Trigonal Ga7P2As3Sb2 from first principles

Ga7P2As3Sb2 was modelled from In7P2As3Sb2 (R3m; itself made from InP by substitution) by replacing In by Ga.

r2SCAN: meta-GGA DFT (VASP), gave the structure
PBEsol: plane-wave DFT (VASP), relaxed for itself
PET-MAD-S 1.6+D3(BJ): machine-learned potential, relaxed for itself

Computing times, on virtual CPUs of a shared Intel Xeon server
Method | k-points | One run
r2SCAN (VASP) | 8×8×8 | 2.8 min on 12 CPUs
PBEsol (VASP) | 8×8×8 | 3.2 min on 6 CPUs
TM (VASP) | 8×8×8 | 6.4 min on 6 CPUs
PET-MAD-S 1.6+D3(BJ) | n/a | under 1 s on 1 CPU
One run is the wall time to compute the 14-atom cell from scratch, at fixed geometry with those k-points, plus any analysis of its bands, orbitals and charges, which differs between methods.

The formation energy's elemental references include orthorhombic P.

data_Ga7P2As3Sb2
_symmetry_space_group_name_H-M 'R3m'
_symmetry_Int_Tables_number 160
_cell_length_a 4.059
_cell_length_b 4.059
_cell_length_c 69.737
_cell_angle_alpha 90
_cell_angle_beta 90
_cell_angle_gamma 120
loop_
_atom_site_label
_atom_site_fract_x
_atom_site_fract_y
_atom_site_fract_z
P1 0 0 0.1799
P2 0 0 0.6041
As1 0 0 0.0354
As2 0 0 0.4678
As3 0 0 0.892
Ga1 0 0 0.0003
Ga2 0 0 0.7135
Ga3 0 0 0.4328
Ga4 0 0 0.1459
Ga5 0 0 0.8568
Ga6 0 0 0.5701
Ga7 0 0 0.281
Sb1 0 0 0.7514
Sb2 0 0 0.319

At 0 K, PET-MAD-S 1.6+D3(BJ) finds no imaginary vibration in a supercell of 56 atoms.

Method | Formation energy (eV/atom) | Volume per atom (Å³) | Bulk modulus (GPa)
r2SCAN | −0.357 | 23.69 | n/a
PBEsol | −0.236 | 23.54 | n/a
PET-MAD-S 1.6+D3(BJ) | −0.354 | 23.34 | 64

It has no band gap in r2SCAN.